Relaxed structures: InMnF3

Films of InMnF3 with (100) faces were cut to different thicknesses. Each has the bulk's composition, and bare surfaces. Indices refer to the conventional cell of the ordered crystal (C2/m). The in-plane lattice was held at the bulk's, and all atoms relaxed.

InMnF3 (C2/m), spin-polarized, not the ground state, relaxed in PBEsol (doubtful: it relaxed to a cell whose proportions differ from the given one's by over 8%):
{"group": "C2/m", "cell": {"a": 10.936, "b": 4.143, "c": 7.387, "beta": 99.65}, "sites": [["F", "4i", 0.0639, 0, 0.6682], ["F", "4i", 0.1695, 0.5, 0.4618], ["F", "4i", 0.1747, 0, 0.1592], ["In", "4i", 0.1159, 0.5, 0.8799], ["Mn", "4i", 0.1326, 0, 0.4155]]}

InMnF3 (C2/m), spin-polarized, not the ground state, relaxed in r2SCAN:
{"group": "C2/m", "cell": {"a": 10.723, "b": 4.153, "c": 7.867, "beta": 100.53}, "sites": [["F", "4i", 0.0689, 0, 0.6615], ["F", "4i", 0.1652, 0.5, 0.4639], ["F", "4i", 0.181, 0, 0.1813], ["In", "4i", 0.1157, 0.5, 0.8615], ["Mn", "4i", 0.1325, 0, 0.418]]}

The (100) surface of InMnF3 (C2/m), 10.8 Å film, spin-polarized, not the ground state, relaxed in HSE06:
20
Lattice="4.1582 0 0 0 8.4515 0 0 0 22.4035" pbc="T T F"
F 0 4.932 6.513
In 2.079 6.362 6.75
Mn 0 3.163 7.431
F 2.079 3.365 7.72
F 0 1.204 7.755
F 2.079 5.941 8.989
F 0 3.751 9.495
In 0 0.355 9.812
Mn 2.079 4.085 9.822
F 2.079 1.973 10.51
F 2.079 4.382 11.894
Mn 2.079 2.27 12.581
In 0 6 12.592
F 0 2.604 12.908
F 2.079 0.414 13.415
F 0 5.151 14.648
F 2.079 2.99 14.683
Mn 0 3.192 14.972
In 2.079 8.445 15.654
F 0 1.423 15.891

The (100) surface of InMnF3 (C2/m), 10.8 Å film, spin-polarized, not the ground state, relaxed in PBEsol:
20
Lattice="4.1433 0 0 0 7.3866 0 0 0 22.4035" pbc="T T F"
F 0 4.516 6.519
In 2.072 5.918 6.682
Mn 0 2.79 7.47
F 0 0.835 7.585
F 2.072 3.048 7.781
F 2.072 5.626 9.076
F 0 3.463 9.499
In 0 7.382 9.758
Mn 2.072 3.725 9.872
F 2.072 1.637 10.479
F 2.072 3.917 11.925
Mn 2.072 1.829 12.531
In 0 5.559 12.645
F 0 2.091 12.905
F 2.072 7.314 13.328
F 2.072 2.506 14.622
F 0 4.719 14.819
Mn 0 2.764 14.934
In 2.072 7.023 15.721
F 0 1.038 15.884

The (100) surface of InMnF3 (C2/m), 10.8 Å film, spin-polarized, not the ground state, relaxed in r2SCAN:
20
Lattice="4.1517 0 0 0 7.8947 0 0 0 22.4035" pbc="T T F"
F 0 4.894 6.706
In 2.076 6.264 6.839
Mn 0 3.081 7.519
F 0 1.129 7.775
F 2.076 3.32 7.785
F 2.076 5.852 9.102
F 0 3.659 9.58
In 0 0.244 9.838
Mn 2.076 3.972 9.895
F 2.076 1.837 10.427
F 2.076 4.1 11.977
Mn 2.076 1.965 12.509
In 0 5.692 12.565
F 0 2.278 12.823
F 2.076 0.084 13.302
F 2.076 2.617 14.618
F 0 4.808 14.628
Mn 0 2.856 14.885
In 2.076 7.567 15.564
F 0 1.043 15.697

The (100) surface of InMnF3 (C2/m), 16.2 Å film, spin-polarized, not the ground state, relaxed in HSE06:
30
Lattice="4.1582 0 0 0 8.4515 0 0 0 27.7945" pbc="T T F"
F 0 4.917 6.563
In 2.079 6.351 6.799
Mn 0 3.142 7.473
F 0 1.193 7.824
F 2.079 3.355 7.753
F 2.079 5.933 9.039
F 0 3.76 9.537
Mn 2.079 4.071 9.846
In 0 0.333 9.891
F 2.079 1.996 10.546
F 2.079 4.361 11.95
Mn 2.079 2.271 12.633
In 0 5.834 12.589
F 0 2.56 13.007
F 2.079 0.302 13.154
F 0 5.005 14.64
F 2.079 2.747 14.787
Mn 0 3.036 15.161
In 2.079 7.924 15.205
F 0 0.946 15.844
F 0 3.311 17.248
Mn 0 1.236 17.948
In 2.079 4.974 17.904
F 2.079 1.547 18.258
F 0 7.825 18.756
F 0 1.952 20.041
F 2.079 4.114 19.971
Mn 2.079 2.165 20.322
In 0 7.407 20.995
F 2.079 0.39 21.231

The (100) surface of InMnF3 (C2/m), 16.2 Å film, spin-polarized, not the ground state, relaxed in PBEsol:
30
Lattice="4.1433 0 0 0 7.3866 0 0 0 27.7945" pbc="T T F"
F 0 4.549 6.546
In 2.072 5.968 6.747
Mn 0 2.798 7.432
F 0 0.847 7.539
F 2.072 3.026 7.776
F 2.072 5.586 9.123
F 0 3.388 9.499
In 0 0.089 9.776
Mn 2.072 3.682 9.86
F 2.072 1.649 10.559
F 2.072 3.924 11.948
In 0 5.416 12.427
Mn 2.072 1.881 12.642
F 0 2.146 13.04
F 2.072 7.285 13.141
F 0 4.74 14.654
F 2.072 2.492 14.755
Mn 0 2.757 15.152
In 2.072 6.608 15.368
F 0 0.714 15.846
F 0 2.989 17.235
Mn 0 0.957 17.935
In 2.072 4.549 18.018
F 2.072 1.251 18.295
F 0 6.438 18.671
F 0 1.613 20.019
F 2.072 3.791 20.256
Mn 2.072 1.84 20.362
In 0 6.057 21.047
F 2.072 0.089 21.249

The (100) surface of InMnF3 (C2/m), 16.2 Å film, spin-polarized, not the ground state, relaxed in r2SCAN:
30
Lattice="4.1517 0 0 0 7.8947 0 0 0 27.7945" pbc="T T F"
F 0 4.868 6.758
In 2.076 6.261 6.885
Mn 0 3.05 7.554
F 2.076 3.28 7.825
F 0 1.107 7.867
F 2.076 5.836 9.136
F 0 3.641 9.621
Mn 2.076 3.958 9.915
In 0 0.282 9.967
F 2.076 1.882 10.543
F 2.076 4.158 12.024
In 0 5.6 12.536
Mn 2.076 2.081 12.643
F 0 2.386 13.006
F 2.076 0.115 13.141
F 0 4.842 14.654
F 2.076 2.572 14.789
Mn 0 2.876 15.152
In 2.076 7.253 15.258
F 0 0.799 15.77
F 0 3.075 17.252
In 2.076 4.676 17.827
Mn 0 0.999 17.88
F 2.076 1.316 18.173
F 0 7.016 18.659
F 2.076 3.85 19.928
F 0 1.677 19.969
Mn 2.076 1.908 20.24
In 0 6.591 20.91
F 2.076 0.089 21.036

The (100) surface of InMnF3 (C2/m), 21.6 Å film, spin-polarized, not the ground state, relaxed in HSE06:
40
Lattice="4.1582 0 0 0 8.4515 0 0 0 33.1855" pbc="T T F"
F 0 4.857 6.58
In 2.079 6.291 6.829
Mn 0 3.08 7.486
F 0 1.125 7.825
F 2.079 3.288 7.771
F 2.079 5.856 9.066
F 0 3.676 9.555
In 0 0.266 9.893
Mn 2.079 3.991 9.87
F 2.079 1.911 10.571
F 2.079 4.282 11.97
In 0 5.783 12.598
Mn 2.079 2.19 12.659
F 0 2.485 13.028
F 2.079 0.235 13.226
F 0 4.961 14.651
F 2.079 2.719 14.812
Mn 0 2.991 15.165
In 2.079 7.887 15.305
F 0 0.953 15.904
F 0 3.306 17.281
In 2.079 4.823 17.881
Mn 0 1.267 18.02
F 2.079 1.54 18.374
F 0 7.749 18.534
F 2.079 4.024 19.959
F 0 1.774 20.158
Mn 2.079 2.069 20.526
In 0 6.927 20.587
F 2.079 8.428 21.216
F 2.079 2.348 22.614
Mn 2.079 0.268 23.315
In 0 3.993 23.293
F 0 0.583 23.63
F 2.079 6.855 24.119
F 2.079 0.971 25.414
F 0 3.134 25.361
Mn 0 1.179 25.699
In 2.079 6.42 26.357
F 0 7.854 26.606

The (100) surface of InMnF3 (C2/m), 21.6 Å film, spin-polarized, not the ground state, relaxed in PBEsol:
40
Lattice="4.1433 0 0 0 7.3866 0 0 0 33.1855" pbc="T T F"
F 0 4.489 6.515
In 2.072 5.906 6.704
Mn 0 2.745 7.421
F 0 0.794 7.546
F 2.072 2.983 7.751
F 2.072 5.555 9.084
F 0 3.369 9.475
In 0 0.019 9.767
Mn 2.072 3.652 9.835
F 2.072 1.615 10.517
F 2.072 3.883 11.922
In 0 5.39 12.468
Mn 2.072 1.846 12.597
F 0 2.105 13.021
F 2.072 7.257 13.091
F 2.072 2.392 14.747
F 0 4.667 14.682
Mn 0 2.693 15.13
In 2.072 6.676 15.376
F 0 0.722 15.934
F 0 3 17.252
In 2.072 4.433 17.81
Mn 0 1.029 18.056
F 2.072 1.33 18.439
F 0 6.442 18.504
F 2.072 3.852 20.095
F 0 1.617 20.164
Mn 2.072 1.877 20.589
In 0 5.719 20.718
F 2.072 7.225 21.264
F 2.072 2.107 22.669
Mn 2.072 0.07 23.351
In 0 3.703 23.419
F 0 0.353 23.71
F 2.072 5.554 24.102
F 2.072 0.739 25.434
F 0 2.928 25.639
Mn 0 0.977 25.765
In 2.072 5.203 26.481
F 0 6.62 26.67

The (100) surface of InMnF3 (C2/m), 21.6 Å film, spin-polarized, not the ground state, relaxed in r2SCAN:
40
Lattice="4.1517 0 0 0 7.8947 0 0 0 33.1855" pbc="T T F"
F 0 4.82 6.806
In 2.076 6.209 6.936
Mn 0 3.001 7.598
F 0 1.056 7.895
F 2.076 3.227 7.874
F 2.076 5.776 9.185
F 0 3.577 9.668
In 0 0.228 9.991
Mn 2.076 3.899 9.968
F 2.076 1.818 10.587
F 2.076 4.093 12.072
In 0 5.579 12.571
Mn 2.076 2.014 12.685
F 0 2.314 13.05
F 2.076 0.06 13.231
F 0 4.822 14.685
F 2.076 2.549 14.831
Mn 0 2.858 15.17
In 2.076 7.274 15.393
F 0 0.84 15.89
F 0 3.138 17.296
In 2.076 4.599 17.792
Mn 0 1.121 18.015
F 2.076 1.43 18.355
F 0 7.051 18.501
F 2.076 3.918 19.955
F 0 1.664 20.135
Mn 2.076 1.965 20.5
In 0 6.294 20.615
F 2.076 7.779 21.113
F 2.076 2.16 22.598
Mn 2.076 0.08 23.218
In 0 3.75 23.194
F 0 0.401 23.518
F 2.076 6.097 24
F 2.076 0.751 25.312
F 0 2.922 25.291
Mn 0 0.978 25.587
In 2.076 5.664 26.249
F 0 7.053 26.379
